Crystal record: Y2Mg3SiGe (P-1)

Y2Mg3SiGe was built from Y2Al3Si2 (C2/m) by replacing Al by Mg, then replacing 50% of the Si by Ge in an ordered pattern.

Method
r2SCAN: meta-GGA DFT (our DFT code), gave the structure
HSE06: hybrid DFT (our DFT code), at the r2SCAN geometry
PBEsol: plane-wave DFT (our DFT code), relaxed for itself
SevenNet-l3i5: machine-learned potential, relaxed for itself

Computing times, on virtual CPUs of a shared AMD EPYC server
Method | k-points | One run
r2SCAN (our DFT code) | 7×5×5 | 2.1 min on 2 CPUs
r2SCAN (VASP) | 7×5×5 | not given
PBEsol (our DFT code) | 7×5×5 | 1.9 min on 1 CPU
r2SCAN+D3(BJ)-ATM (our DFT code) | 7×5×5 | 77 s on 2 CPUs
r2SCAN-L (VASP) | 7×5×5 | not given
HSE06 (our DFT code) | 7×5×5 | 81 s on 12 CPUs
SevenNet-l3i5 | n/a | under 1 s on 1 CPU
One run is the wall time to compute the 14-atom cell from scratch, at fixed geometry with those k-points, plus any analysis of its bands, orbitals and charges, which differs between methods.

HSE06 tends to make a metal's bands too wide and its moments too large, so a GGA is often nearer to measurement. The density of states is a broadened average over interpolated bands, and can be 20% or more from the value at the Fermi level itself.

Structure
The crystal is triclinic (P-1). Its primitive cell in POSCAR format:
Y2Mg3SiGe
1.0
-2.1227 -0.8754 5.2081
4.2467 7.0405 0.1995
-4.2449 7.0394 0.199
Mg Si Ge Y
6 2 2 4
Direct
0 0 0
0 0.5 0.5
0.6329 0.2302 0.91
0.6331 0.7268 0.4137
0.3671 0.7698 0.09
0.3669 0.2732 0.5863
0.1717 0.3619 0.2763
0.8283 0.6381 0.7237
0.173 0.8625 0.7759
0.827 0.1375 0.2241
0.7451 0.508 0.1342
0.7475 0.0076 0.6351
0.2549 0.492 0.8658
0.2525 0.9924 0.3649

Properties
Method | Formation energy (eV/atom) | Volume per atom (Å³) | Density of states within 0.4 eV of E_F (states/eV per atom)
r2SCAN | −0.521 | 22.35 | 0.46
HSE06 | n/a | n/a | 0.40
PBEsol | −0.509 | 21.81 | 0.49
SevenNet-l3i5 | −0.470 | 22.39 | n/a

It has no band gap in r2SCAN, and the states at the Fermi level are mainly Y d. It has none in HSE06 either.